Relaxed structures: Cu2CdGeSe4

A uniaxial stress strained Cu2CdGeSe4 along [110]. Positive strain is tensile. The atoms and the rest of the lattice relaxed, so that the only stress is the imposed one.

Cu2CdGeSe4 (I-42m), relaxed in SOGGA (VASP):
{"group": "I-42m", "cell": {"a": 5.719, "c": 10.962}, "sites": [["Cd", "2a", 0, 0, 0], ["Cu", "4d", 0, 0.5, 0.25], ["Ge", "2b", 0, 0, 0.5], ["Se", "8i", 0.2323, 0.2323, 0.6372]]}

Cu2CdGeSe4 (I-42m), -2.4% uniaxial strain along [110], relaxed in r2SCAN (VASP):
{"group": "Fmm2", "cell": {"a": 7.973, "b": 8.17, "c": 11.263}, "sites": [["Cd", "4a", 0, 0, 0.9979], ["Cu", "8b", 0.25, 0.25, 0.2483], ["Ge", "4a", 0, 0, 0.5002], ["Se", "8c", 0, 0.2299, 0.3665], ["Se", "8d", 0.2316, 0, 0.6362]]}

Cu2CdGeSe4 (I-42m), -2.4% uniaxial strain along [110], relaxed in PBEsol (Quantum ESPRESSO):
{"group": "Fmm2", "cell": {"a": 7.911, "b": 8.107, "c": 11.195}, "sites": [["Cd", "4a", 0, 0, 0.9981], ["Cu", "8b", 0.25, 0.25, 0.2482], ["Ge", "4a", 0, 0, 0.5], ["Se", "8c", 0, 0.2322, 0.3648], ["Se", "8d", 0.2336, 0, 0.6379]]}

Cu2CdGeSe4 (I-42m), -2.4% uniaxial strain along [110], relaxed in SOGGA (VASP):
{"group": "Fmm2", "cell": {"a": 7.894, "b": 8.09, "c": 11.147}, "sites": [["Cd", "4a", 0, 0, 0.998], ["Cu", "8b", 0.25, 0.25, 0.2482], ["Ge", "4a", 0, 0, 0.5001], ["Se", "8c", 0, 0.2319, 0.3647], ["Se", "8d", 0.2334, 0, 0.6381]]}

Cu2CdGeSe4 (I-42m), -1.2% uniaxial strain along [110], relaxed in r2SCAN (VASP):
{"group": "Fmm2", "cell": {"a": 8.072, "b": 8.169, "c": 11.175}, "sites": [["Cd", "4a", 0, 0, 0.999], ["Cu", "8b", 0.25, 0.25, 0.2492], ["Ge", "4a", 0, 0, 0.5], ["Se", "8c", 0, 0.2302, 0.3655], ["Se", "8d", 0.231, 0, 0.6358]]}

Cu2CdGeSe4 (I-42m), -1.2% uniaxial strain along [110], relaxed in PBEsol (Quantum ESPRESSO):
{"group": "Fmm2", "cell": {"a": 8.008, "b": 8.105, "c": 11.107}, "sites": [["Cd", "4a", 0, 0, 0.9991], ["Cu", "8b", 0.25, 0.25, 0.2491], ["Ge", "4a", 0, 0, 0.5], ["Se", "8c", 0, 0.2324, 0.3638], ["Se", "8d", 0.233, 0, 0.6375]]}

Cu2CdGeSe4 (I-42m), -1.2% uniaxial strain along [110], relaxed in SOGGA (VASP):
{"group": "Fmm2", "cell": {"a": 7.991, "b": 8.088, "c": 11.056}, "sites": [["Cd", "4a", 0, 0, 0.9991], ["Cu", "8b", 0.25, 0.25, 0.2491], ["Ge", "4a", 0, 0, 0.5], ["Se", "8c", 0, 0.2322, 0.3637], ["Se", "8d", 0.2328, 0, 0.6376]]}

Cu2CdGeSe4 (I-42m), +1.2% uniaxial strain along [110], relaxed in r2SCAN (VASP):
{"group": "Fmm2", "cell": {"a": 8.172, "b": 8.268, "c": 10.995}, "sites": [["Cd", "4a", 0, 0, 0.9991], ["Cu", "8b", 0.25, 0.25, 0.2493], ["Ge", "4a", 0, 0, 0.4999], ["Se", "8c", 0, 0.2299, 0.365], ["Se", "8d", 0.2305, 0, 0.6362]]}

Cu2CdGeSe4 (I-42m), +1.2% uniaxial strain along [110], relaxed in PBEsol (Quantum ESPRESSO):
{"group": "Fmm2", "cell": {"a": 8.106, "b": 8.203, "c": 10.921}, "sites": [["Cd", "4a", 0, 0, 0.9992], ["Cu", "8b", 0.25, 0.25, 0.2492], ["Ge", "4a", 0, 0, 0.4999], ["Se", "8c", 0, 0.2321, 0.3633], ["Se", "8d", 0.2326, 0, 0.638]]}

Cu2CdGeSe4 (I-42m), +1.2% uniaxial strain along [110], relaxed in SOGGA (VASP):
{"group": "Fmm2", "cell": {"a": 8.09, "b": 8.185, "c": 10.867}, "sites": [["Cd", "4a", 0, 0, 0.9991], ["Cu", "8b", 0.25, 0.25, 0.2491], ["Ge", "4a", 0, 0, 0.4999], ["Se", "8c", 0, 0.2319, 0.3631], ["Se", "8d", 0.2324, 0, 0.6382]]}

Cu2CdGeSe4 (I-42m), +2.4% uniaxial strain along [110], relaxed in r2SCAN (VASP):
{"group": "Fmm2", "cell": {"a": 8.176, "b": 8.366, "c": 10.9}, "sites": [["Cd", "4a", 0, 0, 0.9984], ["Cu", "8b", 0.25, 0.25, 0.2486], ["Ge", "4a", 0, 0, 0.4997], ["Se", "8c", 0, 0.2295, 0.3653], ["Se", "8d", 0.2305, 0, 0.637]]}

Cu2CdGeSe4 (I-42m), +2.4% uniaxial strain along [110], relaxed in PBEsol (Quantum ESPRESSO):
{"group": "Fmm2", "cell": {"a": 8.111, "b": 8.3, "c": 10.826}, "sites": [["Cd", "4a", 0, 0, 0.9984], ["Cu", "8b", 0.25, 0.25, 0.2484], ["Ge", "4a", 0, 0, 0.4997], ["Se", "8c", 0, 0.2318, 0.3636], ["Se", "8d", 0.2326, 0, 0.6389]]}

Cu2CdGeSe4 (I-42m), +2.4% uniaxial strain along [110], relaxed in SOGGA (VASP):
{"group": "Fmm2", "cell": {"a": 8.093, "b": 8.282, "c": 10.77}, "sites": [["Cd", "4a", 0, 0, 0.9984], ["Cu", "8b", 0.25, 0.25, 0.2483], ["Ge", "4a", 0, 0, 0.4997], ["Se", "8c", 0, 0.2315, 0.3635], ["Se", "8d", 0.2324, 0, 0.6391]]}

Cu2CdGeSe4 (I-42m), +2.4% uniaxial strain along [110], other dimensions held, relaxed in r2SCAN (VASP):
{"group": "Fmm2", "cell": {"a": 8.17, "b": 8.366, "c": 11.086}, "sites": [["Cd", "4a", 0, 0, 0.9984], ["Cu", "8b", 0.25, 0.25, 0.2487], ["Ge", "4a", 0, 0, 0.4997], ["Se", "8c", 0, 0.2295, 0.3658], ["Se", "8d", 0.2305, 0, 0.6364]]}

Cu2CdGeSe4 (I-42m), +2.4% uniaxial strain along [110], other dimensions held, relaxed in PBEsol (Quantum ESPRESSO):
{"group": "Fmm2", "cell": {"a": 8.106, "b": 8.3, "c": 11.014}, "sites": [["Cd", "4a", 0, 0, 0.9985], ["Cu", "8b", 0.25, 0.25, 0.2485], ["Ge", "4a", 0, 0, 0.4997], ["Se", "8c", 0, 0.2318, 0.364], ["Se", "8d", 0.2327, 0, 0.6384]]}

Cu2CdGeSe4 (I-42m), +2.4% uniaxial strain along [110], other dimensions held, relaxed in SOGGA (VASP):
{"group": "Fmm2", "cell": {"a": 8.088, "b": 8.282, "c": 10.962}, "sites": [["Cd", "4a", 0, 0, 0.9984], ["Cu", "8b", 0.25, 0.25, 0.2484], ["Ge", "4a", 0, 0, 0.4998], ["Se", "8c", 0, 0.2315, 0.3639], ["Se", "8d", 0.2324, 0, 0.6386]]}
